Relaxed structures: SrMgAl4

A uniaxial stress strained SrMgAl4 along [11-20]. Positive strain is tensile. Indices refer to the conventional cell of the ordered crystal (P6/mmm). The atoms and the rest of the lattice relaxed, so that the only stress is the imposed one.

SrMgAl4 (P6/mmm), relaxed in rVV10 (VASP):
{"group": "P6/mmm", "cell": {"a": 4.66, "c": 7.193}, "sites": [["Al", "4h", "1/3", "2/3", 0.3008], ["Mg", "1b", 0, 0, 0.5], ["Sr", "1a", 0, 0, 0]]}

SrMgAl4 (P6/mmm), relaxed in mBEEF (VASP):
{"group": "P6/mmm", "cell": {"a": 4.559, "c": 7.45}, "sites": [["Al", "4h", "1/3", "2/3", 0.2962], ["Mg", "1b", 0, 0, 0.5], ["Sr", "1a", 0, 0, 0]]}

SrMgAl4 (P6/mmm), relaxed in SCAN (VASP):
{"group": "P6/mmm", "cell": {"a": 4.572, "c": 7.371}, "sites": [["Al", "4h", "1/3", "2/3", 0.2957], ["Mg", "1b", 0, 0, 0.5], ["Sr", "1a", 0, 0, 0]]}

SrMgAl4 (P6/mmm), relaxed in HISS (our DFT code):
{"group": "P6/mmm", "cell": {"a": 4.593, "c": 7.317}, "sites": [["Al", "4h", "1/3", "2/3", 0.2956], ["Mg", "1b", 0, 0, 0.5], ["Sr", "1a", 0, 0, 0]]}

SrMgAl4 (P6/mmm), relaxed in vdW-DF-cx (SIESTA):
{"group": "P6/mmm", "cell": {"a": 4.667, "c": 7.092}, "sites": [["Al", "4h", "1/3", "2/3", 0.2934], ["Mg", "1b", 0, 0, 0.5], ["Sr", "1a", 0, 0, 0]]}

SrMgAl4 (P6/mmm), -2% uniaxial strain along [11-20], relaxed in r2SCAN (our DFT code) (doubtful: the k-mesh, or the interpolation on it, may be too coarse):
{"group": "Cmmm", "cell": {"a": 4.519, "b": 8.153, "c": 7.312}, "sites": [["Al", "8n", 0, 0.3355, 0.3034], ["Mg", "2d", 0, 0, 0.5], ["Sr", "2a", 0, 0, 0]]}

SrMgAl4 (P6/mmm), -2% uniaxial strain along [11-20], relaxed in PBEsol (our DFT code) (doubtful: the k-mesh, or the interpolation on it, may be too coarse):
{"group": "Cmmm", "cell": {"a": 4.539, "b": 8.153, "c": 7.106}, "sites": [["Al", "8n", 0, 0.3353, 0.2966], ["Mg", "2d", 0, 0, 0.5], ["Sr", "2a", 0, 0, 0]]}

SrMgAl4 (P6/mmm), -2% uniaxial strain along [11-20], relaxed in rVV10 (VASP) (doubtful: the k-mesh, or the interpolation on it, may be too coarse):
{"group": "Cmmm", "cell": {"a": 4.567, "b": 8.204, "c": 7.22}, "sites": [["Al", "8n", 0, 0.3353, 0.3001], ["Mg", "2d", 0, 0, 0.5], ["Sr", "2a", 0, 0, 0]]}

SrMgAl4 (P6/mmm), -2% uniaxial strain along [11-20], relaxed in mBEEF (VASP) (doubtful: the k-mesh, or the interpolation on it, may be too coarse):
{"group": "Cmmm", "cell": {"a": 4.468, "b": 7.998, "c": 7.456}, "sites": [["Al", "8n", 0, 0.3347, 0.2978], ["Mg", "2d", 0, 0, 0.5], ["Sr", "2a", 0, 0, 0]]}

SrMgAl4 (P6/mmm), -2% uniaxial strain along [11-20], relaxed in SCAN (VASP) (doubtful: the k-mesh, or the interpolation on it, may be too coarse):
{"group": "Cmmm", "cell": {"a": 4.481, "b": 8.028, "c": 7.382}, "sites": [["Al", "8n", 0, 0.3349, 0.2973], ["Mg", "2d", 0, 0, 0.5], ["Sr", "2a", 0, 0, 0]]}

SrMgAl4 (P6/mmm), -2% uniaxial strain along [11-20], relaxed in HSE06 (our DFT code):
{"group": "Cmmm", "cell": {"a": 4.516, "b": 8.065, "c": 7.306}, "sites": [["Al", "8n", 0, 0.3343, 0.2969], ["Mg", "2d", 0, 0, 0.5], ["Sr", "2a", 0, 0, 0]]}

SrMgAl4 (P6/mmm), -2% uniaxial strain along [11-20], relaxed in vdW-DF-cx (SIESTA) (doubtful: the k-mesh, or the interpolation on it, may be too coarse):
{"group": "Cmmm", "cell": {"a": 4.574, "b": 8.215, "c": 7.123}, "sites": [["Al", "8n", 0, 0.3352, 0.2934], ["Mg", "2d", 0, 0, 0.5], ["Sr", "2a", 0, 0, 0]]}

SrMgAl4 (P6/mmm), -1% uniaxial strain along [11-20], relaxed in r2SCAN (our DFT code) (doubtful: the k-mesh, or the interpolation on it, may be too coarse):
{"group": "Cmmm", "cell": {"a": 4.565, "b": 8.093, "c": 7.307}, "sites": [["Al", "8n", 0, 0.3348, 0.3031], ["Mg", "2d", 0, 0, 0.5], ["Sr", "2a", 0, 0, 0]]}

SrMgAl4 (P6/mmm), -1% uniaxial strain along [11-20], relaxed in PBEsol (our DFT code) (doubtful: the k-mesh, or the interpolation on it, may be too coarse):
{"group": "Cmmm", "cell": {"a": 4.585, "b": 8.102, "c": 7.087}, "sites": [["Al", "8n", 0, 0.3345, 0.2968], ["Mg", "2d", 0, 0, 0.5], ["Sr", "2a", 0, 0, 0]]}

SrMgAl4 (P6/mmm), -1% uniaxial strain along [11-20], relaxed in rVV10 (VASP) (doubtful: the k-mesh, or the interpolation on it, may be too coarse):
{"group": "Cmmm", "cell": {"a": 4.614, "b": 8.145, "c": 7.2}, "sites": [["Al", "8n", 0, 0.3344, 0.3005], ["Mg", "2d", 0, 0, 0.5], ["Sr", "2a", 0, 0, 0]]}

SrMgAl4 (P6/mmm), -1% uniaxial strain along [11-20], relaxed in mBEEF (VASP) (doubtful: the k-mesh, or the interpolation on it, may be too coarse):
{"group": "Cmmm", "cell": {"a": 4.513, "b": 7.961, "c": 7.45}, "sites": [["Al", "8n", 0, 0.3341, 0.2969], ["Mg", "2d", 0, 0, 0.5], ["Sr", "2a", 0, 0, 0]]}

SrMgAl4 (P6/mmm), -1% uniaxial strain along [11-20], relaxed in SCAN (VASP) (doubtful: the k-mesh, or the interpolation on it, may be too coarse):
{"group": "Cmmm", "cell": {"a": 4.526, "b": 7.996, "c": 7.371}, "sites": [["Al", "8n", 0, 0.3343, 0.2964], ["Mg", "2d", 0, 0, 0.5], ["Sr", "2a", 0, 0, 0]]}

SrMgAl4 (P6/mmm), -1% uniaxial strain along [11-20], relaxed in vdW-DF-cx (SIESTA) (doubtful: the k-mesh, or the interpolation on it, may be too coarse):
{"group": "Cmmm", "cell": {"a": 4.621, "b": 8.167, "c": 7.1}, "sites": [["Al", "8n", 0, 0.3345, 0.2934], ["Mg", "2d", 0, 0, 0.5], ["Sr", "2a", 0, 0, 0]]}

SrMgAl4 (P6/mmm), +1% uniaxial strain along [11-20], relaxed in r2SCAN (our DFT code) (doubtful: the k-mesh, or the interpolation on it, may be too coarse):
{"group": "Cmmm", "cell": {"a": 4.658, "b": 7.933, "c": 7.307}, "sites": [["Al", "8n", 0, 0.3323, 0.3032], ["Mg", "2d", 0, 0, 0.5], ["Sr", "2a", 0, 0, 0]]}

SrMgAl4 (P6/mmm), +1% uniaxial strain along [11-20], relaxed in PBEsol (our DFT code) (doubtful: the k-mesh, or the interpolation on it, may be too coarse):
{"group": "Cmmm", "cell": {"a": 4.678, "b": 7.968, "c": 7.076}, "sites": [["Al", "8n", 0, 0.3325, 0.297], ["Mg", "2d", 0, 0, 0.5], ["Sr", "2a", 0, 0, 0]]}

SrMgAl4 (P6/mmm), +1% uniaxial strain along [11-20], relaxed in rVV10 (VASP) (doubtful: the k-mesh, or the interpolation on it, may be too coarse):
{"group": "Cmmm", "cell": {"a": 4.707, "b": 8.014, "c": 7.19}, "sites": [["Al", "8n", 0, 0.3325, 0.3007], ["Mg", "2d", 0, 0, 0.5], ["Sr", "2a", 0, 0, 0]]}

SrMgAl4 (P6/mmm), +1% uniaxial strain along [11-20], relaxed in mBEEF (VASP) (doubtful: the k-mesh, or the interpolation on it, may be too coarse):
{"group": "Cmmm", "cell": {"a": 4.604, "b": 7.834, "c": 7.445}, "sites": [["Al", "8n", 0, 0.3325, 0.2966], ["Mg", "2d", 0, 0, 0.5], ["Sr", "2a", 0, 0, 0]]}

SrMgAl4 (P6/mmm), +1% uniaxial strain along [11-20], relaxed in SCAN (VASP) (doubtful: the k-mesh, or the interpolation on it, may be too coarse):
{"group": "Cmmm", "cell": {"a": 4.618, "b": 7.852, "c": 7.367}, "sites": [["Al", "8n", 0, 0.3323, 0.2958], ["Mg", "2d", 0, 0, 0.5], ["Sr", "2a", 0, 0, 0]]}

SrMgAl4 (P6/mmm), +1% uniaxial strain along [11-20], relaxed in vdW-DF-cx (SIESTA) (doubtful: the k-mesh, or the interpolation on it, may be too coarse):
{"group": "Cmmm", "cell": {"a": 4.714, "b": 8.022, "c": 7.092}, "sites": [["Al", "8n", 0, 0.3324, 0.2935], ["Mg", "2d", 0, 0, 0.5], ["Sr", "2a", 0, 0, 0]]}

SrMgAl4 (P6/mmm), +2% uniaxial strain along [11-20], relaxed in r2SCAN (our DFT code) (doubtful: the k-mesh, or the interpolation on it, may be too coarse):
{"group": "Cmmm", "cell": {"a": 4.704, "b": 7.885, "c": 7.304}, "sites": [["Al", "8n", 0, 0.3315, 0.3031], ["Mg", "2d", 0, 0, 0.5], ["Sr", "2a", 0, 0, 0]]}

SrMgAl4 (P6/mmm), +2% uniaxial strain along [11-20], relaxed in PBEsol (our DFT code) (doubtful: the k-mesh, or the interpolation on it, may be too coarse):
{"group": "Cmmm", "cell": {"a": 4.724, "b": 7.931, "c": 7.07}, "sites": [["Al", "8n", 0, 0.332, 0.2966], ["Mg", "2d", 0, 0, 0.5], ["Sr", "2a", 0, 0, 0]]}

SrMgAl4 (P6/mmm), +2% uniaxial strain along [11-20], relaxed in rVV10 (VASP) (doubtful: the k-mesh, or the interpolation on it, may be too coarse):
{"group": "Cmmm", "cell": {"a": 4.754, "b": 7.988, "c": 7.181}, "sites": [["Al", "8n", 0, 0.3321, 0.3003], ["Mg", "2d", 0, 0, 0.5], ["Sr", "2a", 0, 0, 0]]}

SrMgAl4 (P6/mmm), +2% uniaxial strain along [11-20], relaxed in mBEEF (VASP) (doubtful: the k-mesh, or the interpolation on it, may be too coarse):
{"group": "Cmmm", "cell": {"a": 4.65, "b": 7.803, "c": 7.433}, "sites": [["Al", "8n", 0, 0.3319, 0.2969], ["Mg", "2d", 0, 0, 0.5], ["Sr", "2a", 0, 0, 0]]}

SrMgAl4 (P6/mmm), +2% uniaxial strain along [11-20], relaxed in SCAN (VASP) (doubtful: the k-mesh, or the interpolation on it, may be too coarse):
{"group": "Cmmm", "cell": {"a": 4.663, "b": 7.821, "c": 7.352}, "sites": [["Al", "8n", 0, 0.3316, 0.2965], ["Mg", "2d", 0, 0, 0.5], ["Sr", "2a", 0, 0, 0]]}

SrMgAl4 (P6/mmm), +2% uniaxial strain along [11-20], relaxed in HSE06 (our DFT code):
{"group": "Cmmm", "cell": {"a": 4.701, "b": 7.928, "c": 7.254}, "sites": [["Al", "8n", 0, 0.3323, 0.2975], ["Mg", "2d", 0, 0, 0.5], ["Sr", "2a", 0, 0, 0]]}

SrMgAl4 (P6/mmm), +2% uniaxial strain along [11-20], relaxed in HISS (our DFT code):
{"group": "Cmmm", "cell": {"a": 4.682, "b": 7.914, "c": 7.272}, "sites": [["Al", "8n", 0, 0.3325, 0.2971], ["Mg", "2d", 0, 0, 0.5], ["Sr", "2a", 0, 0, 0]]}

SrMgAl4 (P6/mmm), +2% uniaxial strain along [11-20], relaxed in vdW-DF-cx (SIESTA) (doubtful: the k-mesh, or the interpolation on it, may be too coarse):
{"group": "Cmmm", "cell": {"a": 4.761, "b": 7.982, "c": 7.089}, "sites": [["Al", "8n", 0, 0.3319, 0.293], ["Mg", "2d", 0, 0, 0.5], ["Sr", "2a", 0, 0, 0]]}

SrMgAl4 (P6/mmm), +2% uniaxial strain along [11-20], other dimensions held, relaxed in r2SCAN (our DFT code):
{"group": "Cmmm", "cell": {"a": 4.704, "b": 7.987, "c": 7.312}, "sites": [["Al", "8n", 0, 0.3322, 0.3048], ["Mg", "2d", 0, 0, 0.5], ["Sr", "2a", 0, 0, 0]]}

SrMgAl4 (P6/mmm), +2% uniaxial strain along [11-20], other dimensions held, relaxed in PBEsol (our DFT code):
{"group": "Cmmm", "cell": {"a": 4.724, "b": 8.022, "c": 7.082}, "sites": [["Al", "8n", 0, 0.3324, 0.298], ["Mg", "2d", 0, 0, 0.5], ["Sr", "2a", 0, 0, 0]]}

SrMgAl4 (P6/mmm), +2% uniaxial strain along [11-20], other dimensions held, relaxed in rVV10 (VASP):
{"group": "Cmmm", "cell": {"a": 4.754, "b": 8.072, "c": 7.192}, "sites": [["Al", "8n", 0, 0.3325, 0.3016], ["Mg", "2d", 0, 0, 0.5], ["Sr", "2a", 0, 0, 0]]}

SrMgAl4 (P6/mmm), +2% uniaxial strain along [11-20], other dimensions held, relaxed in mBEEF (VASP):
{"group": "Cmmm", "cell": {"a": 4.65, "b": 7.896, "c": 7.45}, "sites": [["Al", "8n", 0, 0.3324, 0.2979], ["Mg", "2d", 0, 0, 0.5], ["Sr", "2a", 0, 0, 0]]}

SrMgAl4 (P6/mmm), +2% uniaxial strain along [11-20], other dimensions held, relaxed in SCAN (VASP):
{"group": "Cmmm", "cell": {"a": 4.663, "b": 7.919, "c": 7.371}, "sites": [["Al", "8n", 0, 0.3322, 0.2986], ["Mg", "2d", 0, 0, 0.5], ["Sr", "2a", 0, 0, 0]]}

SrMgAl4 (P6/mmm), +2% uniaxial strain along [11-20], other dimensions held, relaxed in HSE06 (our DFT code):
{"group": "Cmmm", "cell": {"a": 4.701, "b": 7.982, "c": 7.298}, "sites": [["Al", "8n", 0, 0.3326, 0.298], ["Mg", "2d", 0, 0, 0.5], ["Sr", "2a", 0, 0, 0]]}

SrMgAl4 (P6/mmm), +2% uniaxial strain along [11-20], other dimensions held, relaxed in HISS (our DFT code):
{"group": "Cmmm", "cell": {"a": 4.682, "b": 7.95, "c": 7.327}, "sites": [["Al", "8n", 0, 0.3327, 0.2982], ["Mg", "2d", 0, 0, 0.5], ["Sr", "2a", 0, 0, 0]]}

SrMgAl4 (P6/mmm), +2% uniaxial strain along [11-20], other dimensions held, relaxed in vdW-DF-cx (SIESTA):
{"group": "Cmmm", "cell": {"a": 4.761, "b": 8.085, "c": 7.095}, "sites": [["Al", "8n", 0, 0.3325, 0.2946], ["Mg", "2d", 0, 0, 0.5], ["Sr", "2a", 0, 0, 0]]}
